Relaxed structures: Cs3LuI3Br3

In Cs3LuI3Br3 at 1 GPa, every Lu atom was replaced by Y, In or La. Each began in the structure of Cs3LuI3Br3, and the atoms and the lattice relaxed at 1 GPa within its symmetry.

Cs3YI3Br3 (R3m), at 1 GPa, relaxed in PBEsol (VASP):
{"group": "R3m", "cell": {"a": 8.98, "c": 19.819}, "sites": [["Br", "9b", 0.1948, 0.3897, 0.5782], ["Cs", "3a", 0, 0, 0.2461], ["Cs", "3a", 0, 0, 0.5234], ["Cs", "3a", 0, 0, 0.7665], ["I", "9b", 0.0159, 0.508, 0.7449], ["Y", "3a", 0, 0, 0.995]]}

Cs3InI3Br3 (R3m), at 1 GPa, relaxed in PBEsol (VASP):
{"group": "R3m", "cell": {"a": 8.744, "c": 19.997}, "sites": [["Br", "9b", 0.1937, 0.3874, 0.5822], ["Cs", "3a", 0, 0, 0.2475], ["Cs", "3a", 0, 0, 0.519], ["Cs", "3a", 0, 0, 0.7671], ["I", "9b", 0.0194, 0.5097, 0.7414], ["In", "3a", 0, 0, 0.9957]]}

Cs3LaI3Br3 (R3m), at 1 GPa, relaxed in PBEsol (VASP):
{"group": "R3m", "cell": {"a": 9.164, "c": 19.906}, "sites": [["Br", "9b", 0.196, 0.392, 0.5722], ["Cs", "3a", 0, 0, 0.2542], ["Cs", "3a", 0, 0, 0.5311], ["Cs", "3a", 0, 0, 0.766], ["I", "9b", 0.1674, 0.3347, 0.0782], ["La", "3a", 0, 0, 0.9978]]}
